Crystal record: Mo2Fe3Co (P63/mmc)

Mo2Fe3Co was derived from Nb2Fe3Co (P63/mmc) by replacing Nb by Mo.

How was it computed?
We optimised the atoms and lattice with plane-wave PBEsol in VASP, keeping the symmetry. We then ran N12 (VASP) on the result. For comparison we relaxed it with the machine-learned potential MACE-MPA-0.

Computing times, on virtual CPUs of a shared Intel Xeon server
Method | k-points | One run
PBEsol (VASP) | 7×7×4 | not given
N12 (VASP) | 7×7×4 | not given
MACE-MPA-0 | n/a | under 1 s on 1 CPU
PBEsol+DMFT (w2dynamics) | 8×8×4 | 19 min on 8 CPUs
One run is the wall time to compute the 12-atom cell from scratch, at fixed geometry with those k-points, plus any analysis of its bands, orbitals and charges, which differs between methods. DMFT's k-points and times are for primitive cells, which can have fewer atoms, and one run covers its bands and all the iterations of its loop.

N12 is a nonseparable gradient functional of the Minnesota family, fitted to molecules and solids. The density of states is a broadened average over interpolated bands, and can be 20% or more from the value at the Fermi level itself. Bulk Mo2Fe3Co was computed with parallel spins. At its relaxed geometry under PBEsol, one antiparallel start ends about 70 meV per magnetic atom higher, and no other order was tried.

Where are the atoms?
The crystal is hexagonal, P63/mmc (No. 194), with a = 4.604 Å, c = 7.665 Å. Its sites are Fe 6h (0.3399, 0.1699, 1/4); Co 2a (0, 0, 0); Mo 4f (1/3, 2/3, 0.067).

What does the calculation predict?
Formation energy (eV/atom): PBEsol gives −0.059, MACE-MPA-0 gives −0.007
Spin moment per atom (μB): PBEsol gives 0.53, N12 gives 0.54
Volume per atom (Å³): PBEsol gives 11.72, MACE-MPA-0 gives 12.25
Bulk modulus (GPa): MACE-MPA-0 gives 202
Density of states within 0.4 eV of E_F (states/eV per atom): PBEsol gives 1.25, N12 gives 1.35

It has no band gap in PBEsol, and the states at the Fermi level are mainly Fe d, Mo d and Co d. Dynamical mean-field theory (PBEsol+DMFT in w2dynamics; U = 7.3 eV and J = 0.88 eV on Co d; U = 6.6 eV and J = 0.82 eV on Fe d; U = 3.2 eV and J = 0.53 eV on Mo d) describes the paramagnet at 600 K. Such results depend on U and J. The paramagnet is a Fermi liquid. It has a mass enhancement of 1.7 and unscreened d moments of up to 0.7 μB.

What is known of its stability?
At 0 K, MACE-MPA-0 finds no imaginary vibration in a supercell of 48 atoms.